Crystal record: SrNiIrSn2 (P4/nmm)

The starting structure is a calculated one from the Open Quantum Materials Database.

The geometry is from r2SCAN (VASP, 450 eV cutoff) under symmetry constraints. Values from PBEsol (VASP) and the machine-learned potential PET-OMat-S follow a separate relaxation.

Computing times, on virtual CPUs of a shared AMD EPYC server
Method | k-points | One run
r2SCAN (VASP) | 7×7×3 | not given
r2SCAN (GPAW) | 7×7×3 | 13 min on 8 CPUs
PBEsol (VASP) | 7×7×3 | not given
OFR2 (VASP) | 7×7×3 | not given
PET-OMat-S | n/a | under 1 s on 1 CPU
PBEsol+DMFT (w2dynamics) | 8×8×4 | not given
One run is the wall time to compute the 10-atom cell from scratch, at fixed geometry with those k-points, plus any analysis of its bands, orbitals and charges, which differs between methods. DMFT's k-points and times are for primitive cells, which can have fewer atoms, and one run covers its bands and all the iterations of its loop.

A machine-learned potential finds that this structure, once disturbed, distorts and gains at least 8 meV per atom. The properties listed below are for a state with no moment on Ni. The density of states is a broadened average over interpolated bands, and can be 20% or more from the value at the Fermi level itself.

The crystal is tetragonal (P4/nmm). Its primitive cell in fractional coordinates:
a, b, c = 4.593, 4.593, 10.327 Å; α, β, γ = 90°, 90°, 90°
Ni 0 0 0
Ni 0.5 0.5 0
Sr 0.5 0 0.2405
Sr 0 0.5 0.7595
Sn 0 0 0.5
Sn 0.5 0.5 0.5
Sn 0.5 0 0.8907
Sn 0 0.5 0.1093
Ir 0.5 0 0.6345
Ir 0 0.5 0.3655

Method | Formation energy (eV/atom) | Volume per atom (Å³) | Density of states at E_F (states/eV per atom)
r2SCAN | −0.477 | 21.79 | 0.58
PBEsol | −0.452 | 21.34 | 0.61
PET-OMat-S | −0.434 | 22.20 | n/a

It has no band gap in r2SCAN. Dynamical mean-field theory (PBEsol+DMFT in w2dynamics; U = 8.5 eV and J = 0.93 eV on Ni d) describes the paramagnet at 600 K. Such results depend on U and J. The paramagnet is a Fermi liquid. It has a mass enhancement of 1.1 and no large unscreened d moment.

At 0 K, PET-OMat-S finds it unstable, with imaginary vibration at the zone centre (down to 34i cm⁻¹).